Tetragonal Hf2ZrSnO8 from first principles

This crystal was built from Hf2ZrTiO8 (P-4m2; itself made from HfO2 by substitution) by replacing Ti by Sn.

We optimised the atoms and lattice with plane-wave PBEsol in VASP, keeping the symmetry. We then ran mBJ (VASP) on the result. For comparison we relaxed it with the machine-learned potential SevenNet-l3i5.

Computing times, on virtual CPUs of a shared server
Method | k-points | One run
PBEsol (VASP) | 10×10×3 | 4.4 min on 1 CPU
mBJ (VASP) | 10×10×3 | 3.5 min on 4 CPUs
SevenNet-l3i5 | n/a | 1 s on 1 CPU
One run is the wall time to compute the 12-atom cell from scratch, at fixed geometry with those k-points, plus any analysis of its bands, orbitals and charges, which differs between methods.

A machine-learned potential finds that this structure, once disturbed, distorts and gains at least 18 meV per atom.

The crystal is tetragonal, P-4m2 (No. 115), with a = 3.565 Å, c = 10.450 Å. Its sites are O 2g (0, 1/2, 0.3478), 2g (1/2, 0, 0.4017), 2g (1/2, 0, 0.1566), 2g (0, 1/2, 0.0985); Sn 1a (0, 0, 0); Zr 1d (0, 0, 1/2); Hf 2f (1/2, 1/2, 0.2520). Hf has 8 O at 2.04 to 2.40 Å; Zr has 8 O at 2.06 to 2.39 Å; Sn has 8 O at 2.06 to 2.42 Å.

Method | Band gap (eV) | Formation energy (eV/atom) | Volume per atom (Å³) | Harmonic-mean electron mass (m_e)
PBEsol | 2.61 | −3.112 | 11.07 | 0.449
mBJ | 4.21 | n/a | n/a | n/a
SevenNet-l3i5 | n/a | −2.943 | 11.63 | n/a

In PBEsol the gap is nearly direct; the valence edge is mainly O p; the conduction edge is mainly Sn s and O p.

At 0 K, SevenNet-l3i5 finds it unstable, with imaginary vibration at the zone centre (down to 47i cm⁻¹).